Crystal record: Cs2Mn3TiF12 (R-3m)

The starting structure is that of Cs2Cu3ZrF12 (R-3m), with Cu replaced by Mn, and Zr replaced by Ti.

Method
VASP relaxed the atoms and the lattice in PBE+U, with PBE PAW potentials (F, Ti_pv, Mn_pv, Cs_sv), a 520 eV cutoff, Gaussian smearing of 0.05 eV, U = 3.9 eV on Mn d and 4×4×4 k-points along the computed cell's own vectors. r2SCAN was run once at that geometry, with no U, from the same starting spins. The spins are collinear and spin–orbit coupling is left out, so no moment has an orbital part. An atom's moment is the part within a sphere round it, so the atoms' moments needn't add up to the cell's. In a test, such moments on V to Ni lay typically 0.2 to 0.4 μB from measured ordered moments. In a test, a search of spin orders like the one below ended with antiparallel spins for three in four known antiferromagnets, and with parallel ones for seven in eight ferromagnets.

Computing times, on virtual CPUs of a shared server
Method | k-points | Work | Runs | Total CPU time
PBE+U (VASP) | 4×4×4 | 1 cell of 18 atoms, relaxed | 5 | 3.4 h
r2SCAN (VASP) | 4×4×4 | 1 cell of 18 atoms, fixed geometry | 1 | 2.3 h
A total includes any relaxation, mostly from another method's geometry, and further runs for band edges, spin states, other properties or references, whose cells and meshes can differ.

The PBE+U formation energy is against the pure elements, each relaxed by the same method but with no U on Mn. It includes the fitted corrections of Wang et al. (2021) that the Materials Project uses: −0.462 eV for each F and −1.668 eV for each Mn. In a test on known compounds, such values lay typically 0.05 eV per atom from measured enthalpies, and over 0.18 in one case of ten. It doesn't show whether the crystal is stable against other compounds.

Structure
The crystal is trigonal (R-3m). Its 18-atom cell in POSCAR format:
Cs2Mn3TiF12
1.0
3.8377 2.2157 6.4454
-3.8377 2.2157 6.4454
0 -4.4314 6.4454
F Ti Mn Cs
12 1 3 2
Direct
0.4386 0.4386 0.7898
0.7898 0.4386 0.4386
0.4386 0.7898 0.4386
0.5614 0.2102 0.5614
0.5614 0.5614 0.2102
0.2102 0.5614 0.5614
0.571 0.1732 0.1732
0.1732 0.1732 0.571
0.1732 0.571 0.1732
0.8268 0.429 0.8268
0.429 0.8268 0.8268
0.8268 0.8268 0.429
0.5 0.5 0.5
0 0.5 0.5
0.5 0 0.5
0.5 0.5 0
0.8907 0.8907 0.8907
0.1093 0.1093 0.1093

Spin moments in μB, in the same order of atoms:
PBE+U: −0.01 0.01 0.01 0.01 −0.01 0.01 0.00 0.04 0.00 0.00 0.00 0.04 0.02 4.66 4.66 −4.66 0.00 0.00
r2SCAN: −0.01 0.01 0.01 0.01 −0.01 0.01 0.00 0.06 0.00 0.00 0.00 0.06 0.04 4.60 4.60 −4.59 0.00 0.00

Results
Property | Method and value
Net spin moment of the 18-atom cell | PBE+U gives 5.00 μB, r2SCAN gives 5.00 μB
Formation energy | PBE+U gives −3.248 eV/atom
Volume | PBE+U gives 18.27 Å³ per atom

In PBE+U the state given has antiparallel spins that don't cancel, and a gap at the computed k-points. Its spins started with sizes of 5 μB on Mn. The crystal was first relaxed from a start with parallel spins, and one other pattern of signs was then tried at that geometry. That lay 8 meV per atom of Mn below the first state, so it was relaxed in its turn and is the one given. The first had parallel spins, with a net moment of 15.00 μB for this cell. So small a difference leaves the true order open. The relaxation kept the symmetry of the atoms and their starting spins. Any distortions of under 0.02 Å were then averaged out.